Relaxed structures: Al2NP

One point defect at a time was put into Al2NP: P-on-Al antisite (4-fold site); N interstitial; H interstitial. The perfect cell has 28 atoms. Its lattice was held, and the atoms relaxed.

A neutral P-on-Al antisite (4-fold site) in Al2NP (R3m), 28-atom cell, spin-polarized, relaxed in PBEsol (Quantum ESPRESSO):
{"group": "R3", "cell": {"a": 9.12, "c": 17.428}, "sites": [["Al", "3a", 0, 0, 0.5125], ["Al", "9b", 0.0459, 0.2365, 0.1793], ["Al", "9b", 0.051, 0.2332, 0.6493], ["Al", "9b", 0.1369, 0.7165, 0.5151], ["Al", "9b", 0.1421, 0.7116, 0.9824], ["N", "3a", 0, 0, 0.8874], ["N", "9b", 0.0461, 0.2364, 0.5405], ["N", "9b", 0.1424, 0.7111, 0.8736], ["P", "3a", 0, 0, 0.3786], ["P", "3a", 0, 0, 0.9887], ["P", "9b", 0.0438, 0.23, 0.0403], ["P", "9b", 0.1456, 0.7205, 0.3805]]}

A neutral N interstitial in Al2NP (R3m), 28-atom cell, spin-polarized, relaxed in PBEsol (Quantum ESPRESSO):
29
Lattice="-0.995 -5.8094 5.1703 3.9801 5.8094 3.4469 -4.9751 5.8094 1.7234" pbc="T T T"
Al -0.872 2.677 1.726
N 0.037 2.169 3.416
Al -3.629 2.751 3.386
N -1.947 8.007 3.398
P -1.936 -0.739 3.47
Al 0.077 0.289 3.466
Al 2.075 2.662 3.501
P 2.064 5.015 3.473
P -3.879 5.075 3.451
Al -1.89 6.129 3.452
N 1.184 8.015 5.109
Al -0.93 -5.506 5.167
N -0.934 -3.616 5.206
P 1.068 -0.805 5.18
Al -2.918 0.331 5.188
N -2.851 2.213 5.176
Al -0.879 2.673 5.188
P -0.921 4.996 5.172
Al 1.052 6.125 5.17
N 2.29 2.131 5.404
N -1.338 7.942 6.351
P -1.914 -0.781 6.892
Al 0.08 0.293 6.918
Al -3.91 2.689 6.881
Al -1.943 6.19 6.851
N -0.041 2.184 7.002
Al 1.863 2.744 7.107
P -0.946 5.087 8.58
Al -0.997 2.72 8.655

A neutral H interstitial in Al2NP (R3m), 28-atom cell, relaxed in PBEsol (Quantum ESPRESSO):
29
Lattice="-0.995 -5.8094 5.1703 3.9801 5.8094 3.4469 -4.9751 5.8094 1.7234" pbc="T T T"
Al -1.158 2.661 1.811
Al -0.015 0.222 3.387
N 0.006 2.126 3.401
Al 1.998 2.659 3.426
P -3.975 5.032 3.4
P -2.013 -0.815 3.456
Al -4.031 2.679 3.475
P 1.929 4.988 3.479
Al -1.973 6.073 3.454
N -1.844 7.978 3.482
N -2.867 2.16 5.12
Al -0.915 2.638 5.078
Al -1.077 -5.558 5.162
N -1.451 -3.678 5.175
H -0.609 -3.047 5.176
P 0.878 -0.835 5.17
Al -3.003 0.26 5.166
P -1.058 4.965 5.19
Al 0.92 6.032 5.213
N 0.929 7.943 5.246
Al 1.817 2.666 6.814
P -2.048 -0.823 6.891
Al -0.061 0.217 6.93
N -0.07 2.122 6.858
Al -3.096 2.931 6.883
Al -2.079 6.051 6.885
N -2.045 7.963 6.899
P -1.033 5.044 8.608
Al -0.912 2.687 8.703
